Computed properties of VMoN2 (Pmm2)

This crystal was built from WMoN2 (Pmm2; itself made from WN by substitution) by replacing W by V.

We optimised the atoms and lattice with plane-wave PBEsol in GPAW, keeping the symmetry. For comparison we relaxed it with the machine-learned potential MACE-MPA-0 and PBE (VASP).

Computing times, on virtual CPUs of a shared server
Method | k-points | One run
PBEsol (GPAW) | 13×13×8 | 65 s on 8 CPUs
PBE (VASP) | 13×13×8 | not given
LAK (VASP) | 13×13×8 | not given
MACE-MPA-0 | n/a | under 1 s on 1 CPU
One run is the wall time to compute the 4-atom cell from scratch, at fixed geometry with those k-points, plus any analysis of its bands, orbitals and charges, which differs between methods.

The density of states is a broadened average over interpolated bands, and can be 20% or more from the value at the Fermi level itself. The Fermi velocity is from interpolated bands, which at times puts it 10 to 20% too low.

Orthorhombic, Pmm2 (No. 25), with a = 2.722 Å, b = 2.795 Å, c = 4.822 Å
N 1b (0, 1/2, 0.159), 1a (0, 0, 0.675)
Mo 1d (1/2, 1/2, 0.498)
V 1c (1/2, 0, 0.002)

Property | Method and value
Formation energy (eV/atom) | PBEsol gives −0.947, MACE-MPA-0 gives −0.675, PBE gives −0.779
Volume per atom (Å³) | PBEsol gives 9.17, MACE-MPA-0 gives 9.39, PBE gives 9.43
Bulk modulus (GPa) | MACE-MPA-0 gives 338
Density of states at E_F (states/eV per atom) | PBEsol gives 0.47, PBE gives 0.50
Mean Fermi velocity (10⁵ m/s) | PBEsol gives 3.9, PBE gives 3.8

It has no band gap in PBEsol, and the states at the Fermi level are mainly V d and Mo d.

At 0 K, MACE-MPA-0 finds no imaginary vibration in a supercell of 32 atoms.